Orthorhombic EuIr2Ga3 from first principles

The starting structure is that of CaCo2Ga3 (Cmcm), with Ca replaced by Eu, and Co replaced by Ir.

Method
VASP relaxed the atoms and the lattice in PBE+U, with PBE PAW potentials (Ga_d, Eu, Ir), a 520 eV cutoff, Gaussian smearing of 0.1 eV, U = 6 eV on Eu f and 4×4×5 k-points along the computed cell's own vectors. The spins are collinear and spin–orbit coupling is left out, so no moment has an orbital part. An atom's moment is the part within a sphere round it, so the atoms' moments needn't add up to the cell's. In a test, a search of spin orders like the one below ended with antiparallel spins for three in four known antiferromagnets, and with parallel ones for seven in eight ferromagnets.

Computing times, on virtual CPUs of a shared Intel Xeon server
Method | k-points | Work | Runs | Total CPU time
PBE+U (VASP) | 4×4×5 | 1 cell of 12 atoms, relaxed | 6 | 28 h
A total includes any relaxation, mostly from another method's geometry, and further runs for band edges, spin states, other properties or references, whose cells and meshes can differ.

The PBE+U formation energy is against the pure elements, each relaxed by the same method, and has no fitted corrections. In a test on known compounds, such values lay typically 0.05 eV per atom from measured enthalpies, and over 0.18 in one case of ten. It doesn't show whether the crystal is stable against other compounds.

Structure
The crystal is orthorhombic, Cmcm (No. 63), with a = 10.071 Å, b = 7.989 Å, c = 5.689 Å. These and the sites are of the conventional cell, and the computed one has 12 atoms.

Element | Site | Position | Spin moment in PBE+U (μB)
Ga | 4c | 0, 0.0514, 3/4 | 0.00
Ga | 8g | 0.3125, 0.2205, 1/4 | 0.00
Eu | 4c | 0, 0.3433, 1/4 | 6.73
Ir | 8e | 0.2055, 0, 0 | −0.01

Results
Net spin moment of the 12-atom cell: PBE+U gives 14.29 μB
Formation energy: PBE+U gives −0.563 eV/atom
Volume: PBE+U gives 19.07 Å³ per atom

In PBE+U the state given has parallel spins, and no gap or one of under 0.1 eV. Its spins started with sizes of 7 μB on Eu. The crystal was first relaxed from a start with parallel spins, and two other patterns of signs were then tried at that geometry. The first state is the one given. The nearest other had antiparallel spins that cancel, and lay 2 meV per atom of Eu above it. So small a difference leaves the true order open. The relaxation kept the symmetry of the atoms and their starting spins. Any distortions of under 0.02 Å were then averaged out.